Orthorhombic Mg2ScSbN4 from first principles

Mg2ScSbN4 was derived from Mg2InSbN4 (Pmn21) by replacing In by Sc.

VASP relaxed the cell in HSE06, with PBE PAW potentials (N, Mg, Sc_sv, Sb_GW), a 520 eV cutoff, Gaussian smearing of 0.02 eV, 25% exact exchange screened at 0.2 1/Å, and energies, forces and stresses corrected to twice the k-points along each axis by r2SCAN's change. A copy was also relaxed with r2SCAN (VASP) and the machine-learned potential SevenNet-l3i5+D3(BJ).

Computing times, on virtual CPUs of a shared AMD EPYC server
Method | k-points | One run
HSE06 (VASP) | 3×3×3 | 13 min on 16 CPUs
r2SCAN (VASP) | 4×4×5 | 5.3 min on 4 CPUs
G0W0@PBEsol (VASP) | 2×3×3 | 33 min on 16 CPUs
evGW@r2SCAN (VASP) | 2×2×2 | 33 min on 16 CPUs
G0W0+BSE (VASP) | 4×5×5 | 29 min on 16 CPUs
SevenNet-l3i5+D3(BJ) | n/a | 1.5 s on 1 CPU
One run is the wall time to compute the 16-atom cell from scratch, at fixed geometry with those k-points, plus any analysis of its bands, orbitals and charges, which differs between methods. Semilocal runs correct the energies, forces and stresses of HSE06 (VASP) for a coarse k-mesh, and a single run's time leaves them out. The time of a method with +BSE in its name includes its semilocal bands and screening, but not the run whose gap it borrows.

Spin-orbit coupling is left out of the properties listed below, though the crystal holds Sb. The HSE06 k-mesh is coarse, which can put its gap about 0.05 eV off.

The crystal is orthorhombic (Pmn21). Its primitive cell in POSCAR format:
Mg2ScSbN4
1.0
6.9066 0 0
0 5.9103 0
0 0 5.3352
N Mg Sc Sb
8 4 2 2
Direct
0 0.6508 0.8891
0.5 0.3492 0.3891
0 0.3293 0.3759
0.5 0.6707 0.8759
0.2397 0.1728 0.8908
0.2603 0.8272 0.3908
0.7603 0.1728 0.8908
0.7397 0.8272 0.3908
0.2489 0.8326 0.9958
0.2511 0.1674 0.4958
0.7511 0.8326 0.9958
0.7489 0.1674 0.4958
0 0.6657 0.4942
0.5 0.3343 0.9942
0 0.3289 0.0023
0.5 0.6711 0.5023

Method | Band gap (eV) | Formation energy (eV/atom) | Volume per atom (Å³) | Harmonic-mean electron mass (m_e)
HSE06 | 3.64 | −0.808 | 13.61 | n/a
r2SCAN | 2.80 | −0.934 | 13.67 | 0.473
SevenNet-l3i5+D3(BJ) | n/a | −0.858 | 13.55 | n/a

evGW@r2SCAN tends to overestimate gaps. The self-consistent evGW@r2SCAN in the program VASP gives a band gap of 4.12 eV. Excitons were added by the Bethe-Salpeter equation (G0W0+BSE, in VASP), on r2SCAN bands moved rigidly to the gap of G0W0@PBEsol. The equation's k-mesh and limited bands can put its refractive index 5% off, or 10% near the absorption edge. Too narrow a borrowed gap puts the excitons too low by as much, and an index too high. In G0W0+BSE, the mean refractive index at 589 nm is 2.43.